Trigonal Pd4Sb4Te3Se from first principles

Pd4Sb4Te3Se was built from PdSbSe (P213) by replacing 75% of the Se by Te in an ordered pattern.

The geometry is from r2SCAN (VASP, 450 eV cutoff) under symmetry constraints. Values from PBEsol (VASP) and the machine-learned potential PET-MAD-S 1.6 follow a separate relaxation.

Computing times, on virtual CPUs of a shared server
Method | k-points | One run
r2SCAN (VASP) | 5×5×5 | 3.3 min on 2 CPUs
PBEsol (VASP) | 5×5×5 | 2.4 min on 1 CPU
PET-MAD-S 1.6 | n/a | under 1 s on 1 CPU
One run is the wall time to compute the 12-atom cell from scratch, at fixed geometry with those k-points, plus any analysis of its bands, orbitals and charges, which differs between methods.

The density of states is a broadened average over interpolated bands, and can be 20% or more from the value at the Fermi level itself.

Property | Method and value
Formation energy (eV/atom) | r2SCAN gives −0.392, PBEsol gives −0.403, PET-MAD-S 1.6 gives −0.380
Volume per atom (Å³) | r2SCAN gives 23.53, PBEsol gives 22.68, PET-MAD-S 1.6 gives 23.56
Bulk modulus (GPa) | PET-MAD-S 1.6 gives 74
Density of states within 0.4 eV of E_F (states/eV per atom) | r2SCAN gives 0.41, PBEsol gives 0.43

It has no band gap in r2SCAN.

At 0 K, PET-MAD-S 1.6 finds no imaginary vibration at the zone centre. Its r2SCAN energy of mixing from PdSbSe and PdSbTe in the P213 structure is +9 meV/atom.

The crystal is trigonal (R3). Its primitive cell in extended XYZ format, in Å:
12
Lattice="6.5602 0.0063 0.0063 0.0063 6.5602 -0.0063 0.0063 -0.0063 6.5602" pbc="T T T"
Te 2.459 2.46 2.458
Te 0.832 4.101 5.737
Te 4.107 5.741 0.824
Se 5.703 0.863 4.147
Pd 4.957 1.659 1.634
Pd 1.655 1.603 4.936
Pd 1.616 4.951 1.667
Pd 4.913 4.911 4.887
Sb 5.757 4.09 2.483
Sb 2.483 5.76 4.087
Sb 0.801 0.81 0.807
Sb 4.155 2.412 5.695